Crystal record: Mo5Ag2 (I4/mmm)

The starting structure is that of Mo (Im-3m), with 2/7 of the Mo replaced by Ag in one ordered arrangement.

How was it computed?
We optimised the atoms and lattice with plane-wave r2SCAN in our DFT code, keeping the symmetry. For comparison we relaxed it with PBEsol (our DFT code), the machine-learned potential PET-OMat-S and the hybrid HSE06 (our DFT code).

Computing times, on virtual CPUs of a shared AMD EPYC server
Method | k-points | One run
r2SCAN (our DFT code) | 11×11×11 | 90 s on 1 CPU
r2SCAN (VASP) | 11×11×11 | not given
PBEsol (our DFT code) | 11×11×11 | 52 s on 1 CPU
rMS-RPBEl (VASP) | 11×11×11 | not given
r2SCAN (our DFT code, second run) | 11×11×11 | 50 s on 1 CPU
HSE06 (our DFT code) | 10×10×10 | 37 s on 16 CPUs
PET-OMat-S | n/a | under 1 s on 1 CPU
One run is the wall time to compute the 7-atom cell from scratch, at fixed geometry with those k-points, plus any analysis of its bands, orbitals and charges, which differs between methods.

HSE06 tends to make a metal's bands too wide and its moments too large, so a GGA is often nearer to measurement. The density of states is a broadened average over interpolated bands, and can be 20% or more from the value at the Fermi level itself.

Where are the atoms?
{"space_group": "I4/mmm (No. 139)", "abc_angstrom": [3.158, 3.158, 22.736], "angles": [90, 90, 90], "sites": [["Mo", "4e", 0, 0, 0.3666], ["Mo", "4e", 0, 0, 0.0693], ["Mo", "2b", 0, 0, 0.5], ["Ag", "4e", 0, 0, 0.2132]]}

What is known of its stability?
At 0 K, PBEsol finds no imaginary vibration at the zone centre, though PET-OMat-S finds a vibration that is very soft or unstable. In r2SCAN it is unstable against its elements.

What does the calculation predict?
Method | Formation energy (eV/atom) | Bulk modulus (GPa) | Density of states within 0.4 eV of E_F (states/eV per atom) | Shear modulus (GPa)
r2SCAN | 0.305 | n/a | 0.78 | n/a
PBEsol | 0.272 | 189 | 0.80 | 58
PET-OMat-S | 0.268 | 162 | n/a | 59
HSE06 | 0.353 | 159 | 0.63 | n/a